Relaxed structures: Bi4Ge3O12

In Bi4Ge3O12, one Ge atom in 6 was replaced by Mg, Pd or Ag. All runs used one cell of 38 atoms, in which the atoms and the lattice relaxed.

Mg substituting for Ge in Bi4Ge3O12 (I-43d), 1 in 6, spin-polarized, relaxed in r2SCAN:
{"group": "I-4", "cell": {"a": 10.543, "c": 10.461}, "sites": [["Bi", "8g", 0.0842, 0.8303, 0.7829], ["Bi", "8g", 0.0943, 0.6685, 0.4678], ["Ge", "2d", 0, 0.5, 0.75], ["Ge", "8g", 0.1217, 0.7531, 0.1324], ["Mg", "2b", 0, 0, 0.5], ["O", "8g", 0.0322, 0.8718, 0.2086], ["O", "8g", 0.0427, 0.6223, 0.0648], ["O", "8g", 0.0822, 0.8546, 0.5806], ["O", "8g", 0.087, 0.6128, 0.6663], ["O", "8g", 0.1709, 0.2044, 0.9921], ["O", "8g", 0.1952, 0.2885, 0.2379]]}

Mg substituting for Ge in Bi4Ge3O12 (I-43d), 1 in 6, spin-polarized, relaxed in PBEsol:
{"group": "I-4", "cell": {"a": 10.509, "c": 10.408}, "sites": [["Bi", "8g", 0.0819, 0.8291, 0.7836], ["Bi", "8g", 0.0945, 0.6681, 0.4663], ["Ge", "2d", 0, 0.5, 0.75], ["Ge", "8g", 0.122, 0.7537, 0.1327], ["Mg", "2b", 0, 0, 0.5], ["O", "8g", 0.0334, 0.8735, 0.2123], ["O", "8g", 0.0451, 0.6202, 0.0645], ["O", "8g", 0.0847, 0.8535, 0.5789], ["O", "8g", 0.0929, 0.6118, 0.668], ["O", "8g", 0.1667, 0.2016, 0.9938], ["O", "8g", 0.1945, 0.2888, 0.2356]]}

Mg substituting for Ge in Bi4Ge3O12 (I-43d), 1 in 6, spin-polarized, relaxed in r2SCAN+D3(BJ)-ATM:
{"group": "I-4", "cell": {"a": 10.503, "c": 10.408}, "sites": [["Bi", "8g", 0.083, 0.8295, 0.7837], ["Bi", "8g", 0.0936, 0.6691, 0.4666], ["Ge", "2d", 0, 0.5, 0.75], ["Ge", "8g", 0.1218, 0.7534, 0.1323], ["Mg", "2b", 0, 0, 0.5], ["O", "8g", 0.0321, 0.8721, 0.2096], ["O", "8g", 0.0432, 0.6217, 0.0649], ["O", "8g", 0.0834, 0.8546, 0.5802], ["O", "8g", 0.088, 0.6127, 0.6662], ["O", "8g", 0.1695, 0.204, 0.9927], ["O", "8g", 0.1955, 0.2882, 0.2374]]}

Pd substituting for Ge in Bi4Ge3O12 (I-43d), 1 in 6, spin-polarized, relaxed in r2SCAN:
{"group": "I-4", "cell": {"a": 10.649, "c": 10.292}, "sites": [["Bi", "8g", 0.0892, 0.6625, 0.4569], ["Bi", "8g", 0.091, 0.8354, 0.7823], ["Ge", "2d", 0, 0.5, 0.75], ["Ge", "8g", 0.1225, 0.7555, 0.1239], ["O", "8g", 0.0351, 0.8709, 0.206], ["O", "8g", 0.0409, 0.6283, 0.0575], ["O", "8g", 0.0707, 0.623, 0.6634], ["O", "8g", 0.1064, 0.8665, 0.5645], ["O", "8g", 0.1686, 0.2047, 0.0017], ["O", "8g", 0.1919, 0.2875, 0.2487], ["Pd", "2b", 0, 0, 0.5]]}

Pd substituting for Ge in Bi4Ge3O12 (I-43d), 1 in 6, spin-polarized, relaxed in PBEsol:
{"group": "I-4", "cell": {"a": 10.592, "c": 10.236}, "sites": [["Bi", "8g", 0.0865, 0.6651, 0.4552], ["Bi", "8g", 0.0899, 0.8357, 0.7818], ["Ge", "2d", 0, 0.5, 0.75], ["Ge", "8g", 0.1223, 0.7546, 0.1222], ["O", "8g", 0.0381, 0.8725, 0.2083], ["O", "8g", 0.0415, 0.626, 0.0527], ["O", "8g", 0.0714, 0.6261, 0.6648], ["O", "8g", 0.1101, 0.8666, 0.5603], ["O", "8g", 0.1665, 0.2035, 0.0046], ["O", "8g", 0.186, 0.2898, 0.249], ["Pd", "2b", 0, 0, 0.5]]}

Pd substituting for Ge in Bi4Ge3O12 (I-43d), 1 in 6, spin-polarized, relaxed in r2SCAN+D3(BJ)-ATM:
{"group": "I-4", "cell": {"a": 10.6, "c": 10.245}, "sites": [["Bi", "8g", 0.088, 0.6636, 0.4556], ["Bi", "8g", 0.0897, 0.8346, 0.7829], ["Ge", "2d", 0, 0.5, 0.75], ["Ge", "8g", 0.1225, 0.7557, 0.1237], ["O", "8g", 0.0352, 0.8714, 0.207], ["O", "8g", 0.041, 0.6277, 0.0573], ["O", "8g", 0.0707, 0.6236, 0.6632], ["O", "8g", 0.1082, 0.8667, 0.5637], ["O", "8g", 0.1674, 0.2043, 0.0023], ["O", "8g", 0.192, 0.2873, 0.2483], ["Pd", "2b", 0, 0, 0.5]]}

Ag substituting for Ge in Bi4Ge3O12 (I-43d), 1 in 6, spin-polarized, relaxed in r2SCAN:
{"group": "I-4", "cell": {"a": 10.663, "c": 10.156}, "sites": [["Ag", "2b", 0, 0, 0.5], ["Bi", "8g", 0.0884, 0.8345, 0.7753], ["Bi", "8g", 0.0925, 0.6639, 0.4536], ["Ge", "2d", 0, 0.5, 0.75], ["Ge", "8g", 0.1219, 0.759, 0.1244], ["O", "8g", 0.0335, 0.8689, 0.2149], ["O", "8g", 0.0434, 0.6277, 0.0623], ["O", "8g", 0.0704, 0.6227, 0.6624], ["O", "8g", 0.114, 0.8587, 0.5533], ["O", "8g", 0.1601, 0.2009, 0.0014], ["O", "8g", 0.1997, 0.2841, 0.247]]}

Ag substituting for Ge in Bi4Ge3O12 (I-43d), 1 in 6, spin-polarized, relaxed in PBEsol:
{"group": "I-4", "cell": {"a": 10.601, "c": 10.136}, "sites": [["Ag", "2b", 0, 0, 0.5], ["Bi", "8g", 0.0874, 0.835, 0.7767], ["Bi", "8g", 0.0894, 0.6661, 0.4525], ["Ge", "2d", 0, 0.5, 0.75], ["Ge", "8g", 0.122, 0.7576, 0.1225], ["O", "8g", 0.0368, 0.8709, 0.2156], ["O", "8g", 0.0434, 0.6253, 0.058], ["O", "8g", 0.0719, 0.6253, 0.6639], ["O", "8g", 0.1177, 0.861, 0.5521], ["O", "8g", 0.1591, 0.2003, 0.0041], ["O", "8g", 0.1932, 0.2866, 0.2474]]}

Ag substituting for Ge in Bi4Ge3O12 (I-43d), 1 in 6, spin-polarized, relaxed in r2SCAN+D3(BJ)-ATM:
{"group": "I-4", "cell": {"a": 10.614, "c": 10.111}, "sites": [["Ag", "2b", 0, 0, 0.5], ["Bi", "8g", 0.0871, 0.8336, 0.7763], ["Bi", "8g", 0.0914, 0.6647, 0.4525], ["Ge", "2d", 0, 0.5, 0.75], ["Ge", "8g", 0.1219, 0.7593, 0.1242], ["O", "8g", 0.0333, 0.8693, 0.2157], ["O", "8g", 0.0437, 0.627, 0.0622], ["O", "8g", 0.0725, 0.6223, 0.6624], ["O", "8g", 0.1154, 0.8589, 0.553], ["O", "8g", 0.1589, 0.2002, 0.0022], ["O", "8g", 0.2002, 0.2838, 0.2465]]}
